Relaxed structures: InGaNSb

In InGaNSb, every Ga atom was replaced by B or Al. Each began in the structure of InGaNSb, and the atoms and the lattice relaxed within its symmetry.

InGaNSb (R3m), relaxed in PBE+D3(BJ) (VASP):
{"group": "R3m", "cell": {"a": 3.899, "c": 19.802}, "sites": [["Ga", "3a", 0, 0, 0.0223], ["In", "3a", 0, 0, 0.4814], ["N", "3a", 0, 0, 0.1204], ["Sb", "3a", 0, 0, 0.6259]]}

InGaNSb (R3m), relaxed in r2SCAN (our DFT code):
{"group": "R3m", "cell": {"a": 3.906, "c": 19.687}, "sites": [["Ga", "3a", 0, 0, 0.9782], ["In", "3a", 0, 0, 0.5186], ["N", "3a", 0, 0, 0.8801], ["Sb", "3a", 0, 0, 0.3732]]}

InGaNSb (R3m), relaxed in vdW-DF-cx (SIESTA):
{"group": "R3m", "cell": {"a": 3.927, "c": 19.923}, "sites": [["Ga", "3a", 0, 0, 0.0222], ["In", "3a", 0, 0, 0.4813], ["N", "3a", 0, 0, 0.1205], ["Sb", "3a", 0, 0, 0.626]]}

InBNSb (R3m), relaxed in PBE+D3(BJ) (VASP):
{"group": "R3m", "cell": {"a": 3.631, "c": 18.151}, "sites": [["B", "3a", 0, 0, 0.0229], ["In", "3a", 0, 0, 0.4826], ["N", "3a", 0, 0, 0.1064], ["Sb", "3a", 0, 0, 0.6381]]}

InBNSb (R3m), relaxed in r2SCAN (our DFT code):
{"group": "R3m", "cell": {"a": 3.64, "c": 18.114}, "sites": [["B", "3a", 0, 0, 0.9771], ["In", "3a", 0, 0, 0.518], ["N", "3a", 0, 0, 0.8931], ["Sb", "3a", 0, 0, 0.3618]]}

InBNSb (R3m), relaxed in vdW-DF-cx (SIESTA):
{"group": "R3m", "cell": {"a": 3.654, "c": 18.203}, "sites": [["B", "3a", 0, 0, 0.9775], ["In", "3a", 0, 0, 0.5176], ["N", "3a", 0, 0, 0.8931], ["Sb", "3a", 0, 0, 0.3618]]}

InAlNSb (R3m), relaxed in PBE+D3(BJ) (VASP):
{"group": "R3m", "cell": {"a": 3.896, "c": 19.65}, "sites": [["Al", "3a", 0, 0, 0.9758], ["In", "3a", 0, 0, 0.5186], ["N", "3a", 0, 0, 0.8812], ["Sb", "3a", 0, 0, 0.3744]]}

InAlNSb (R3m), relaxed in vdW-DF-cx (SIESTA):
{"group": "R3m", "cell": {"a": 3.924, "c": 19.758}, "sites": [["Al", "3a", 0, 0, 0.9762], ["In", "3a", 0, 0, 0.5185], ["N", "3a", 0, 0, 0.881], ["Sb", "3a", 0, 0, 0.3743]]}

InAlNSb (R3m), held on the lattice of InGaNSb, relaxed in PBEsol (our DFT code):
{"group": "R3m", "cell": {"a": 3.877, "c": 19.727}, "sites": [["Al", "3a", 0, 0, 0.0245], ["In", "3a", 0, 0, 0.4813], ["N", "3a", 0, 0, 0.1189], ["Sb", "3a", 0, 0, 0.6253]]}

InAlNSb (R3m), held on the lattice of InGaNSb, relaxed in PBE+D3(BJ) (VASP):
{"group": "R3m", "cell": {"a": 3.899, "c": 19.802}, "sites": [["Al", "3a", 0, 0, 0.0244], ["In", "3a", 0, 0, 0.4815], ["N", "3a", 0, 0, 0.1185], ["Sb", "3a", 0, 0, 0.6256]]}

InAlNSb (R3m), held on the lattice of InGaNSb, relaxed in r2SCAN (our DFT code):
{"group": "R3m", "cell": {"a": 3.906, "c": 19.688}, "sites": [["Al", "3a", 0, 0, 0.9762], ["In", "3a", 0, 0, 0.5181], ["N", "3a", 0, 0, 0.8819], ["Sb", "3a", 0, 0, 0.3738]]}

InAlNSb (R3m), held on the lattice of InGaNSb, relaxed in vdW-DF-cx (SIESTA):
{"group": "R3m", "cell": {"a": 3.927, "c": 19.923}, "sites": [["Al", "3a", 0, 0, 0.976], ["In", "3a", 0, 0, 0.5184], ["N", "3a", 0, 0, 0.8814], ["Sb", "3a", 0, 0, 0.3743]]}
